Relaxed structures: GeBi2Te4

Biaxial strain was applied to a sheet of GeBi2Te4 in its plane. Positive strain is tensile. Only the atoms relaxed in the strained cells.

A sheet of GeBi2Te4, -1% biaxial strain in its plane, relaxed in PBEsol (GPAW):
7
Lattice="4.2125 0 0 -2.1062 3.6481 0 0 0 24.2009" pbc="T T F"
Te 0 0 6.469
Bi 0 2.432 8.253
Te 2.106 1.216 10.349
Bi 0 0 12.447
Te 0 2.432 14.268
Ge 2.106 1.216 16.298
Te 0 0 17.687

A sheet of GeBi2Te4, +1% biaxial strain in its plane, relaxed in PBEsol (GPAW):
7
Lattice="4.2976 0 0 -2.1488 3.7218 0 0 0 24.2009" pbc="T T F"
Te 0 0 6.581
Bi 0 2.481 8.324
Te 2.149 1.241 10.382
Bi 0 0 12.442
Te 0 2.481 14.218
Ge 2.149 1.241 16.235
Te 0 0 17.59

A sheet of GeBi2Te4, +2% biaxial strain in its plane, relaxed in PBEsol (GPAW):
7
Lattice="4.3401 0 0 -2.1701 3.7586 0 0 0 24.2009" pbc="T T F"
Te 0 0 6.637
Bi 0 2.506 8.36
Te 2.17 1.253 10.398
Bi 0 0 12.44
Te 0 2.506 14.193
Ge 2.17 1.253 16.203
Te 0 0 17.54
